Relaxed structures: ZnSiN2

In strained ZnSiN2, one N atom in 18 (next to 1 Si) was replaced by C or S. All runs used one cell of 36 atoms, in which the atoms and the lattice normal to the strained plane relaxed.

ZnSiN2 (P3m1), under +3.6% of biaxial strain in the (0001) plane (on the ordered crystal's own axes), relaxed in PBEsol (VASP):
{"group": "P3m1", "cell": {"a": 3.153, "c": 5.126}, "sites": [["N", "1a", 0, 0, 0.3446], ["N", "1c", "2/3", "1/3", 0.8974], ["Si", "1a", 0, 0, 0.0196], ["Zn", "1c", "2/3", "1/3", 0.4884]]}

C substituting for N (next to 1 Si) in ZnSiN2 (P3m1), under +3.6% of biaxial strain in the (0001) plane (on the ordered crystal's own axes), 1 in 18, spin-polarized, relaxed in PBEsol (VASP):
{"group": "R3m", "cell": {"a": 9.46, "c": 15.449}, "sites": [["C", "3a", 0, 0, 0.7864], ["N", "3a", 0, 0, 0.1139], ["N", "3a", 0, 0, 0.4475], ["N", "9b", 0.2207, 0.4415, 0.2978], ["N", "9b", 0.2208, 0.4416, 0.6337], ["N", "9b", 0.2222, 0.4443, 0.9656], ["N", "18c", 0.0011, 0.3341, 0.1148], ["Si", "3a", 0, 0, 0.0056], ["Si", "3a", 0, 0, 0.3393], ["Si", "3a", 0, 0, 0.6731], ["Si", "18c", 0.0009, 0.3337, 0.3396], ["Zn", "9b", 0.2216, 0.1108, 0.4962], ["Zn", "9b", 0.2218, 0.4437, 0.4971], ["Zn", "9b", 0.2221, 0.4442, 0.8289]]}

S substituting for N (next to 1 Si) in ZnSiN2 (P3m1), under +3.6% of biaxial strain in the (0001) plane (on the ordered crystal's own axes), 1 in 18, relaxed in PBEsol (VASP):
{"group": "R3m", "cell": {"a": 9.46, "c": 15.591}, "sites": [["N", "3a", 0, 0, 0.1131], ["N", "3a", 0, 0, 0.4467], ["N", "9b", 0.22, 0.44, 0.6341], ["N", "9b", 0.2212, 0.4425, 0.2976], ["N", "9b", 0.2222, 0.4444, 0.9653], ["N", "18c", 0.0016, 0.3313, 0.1135], ["S", "3a", 0, 0, 0.7926], ["Si", "3a", 0, 0, 0.0061], ["Si", "3a", 0, 0, 0.3389], ["Si", "3a", 0, 0, 0.6578], ["Si", "18c", 0.001, 0.334, 0.0064], ["Zn", "9b", 0.2031, 0.4063, 0.5035], ["Zn", "9b", 0.221, 0.1105, 0.163], ["Zn", "9b", 0.2221, 0.4442, 0.1616]]}
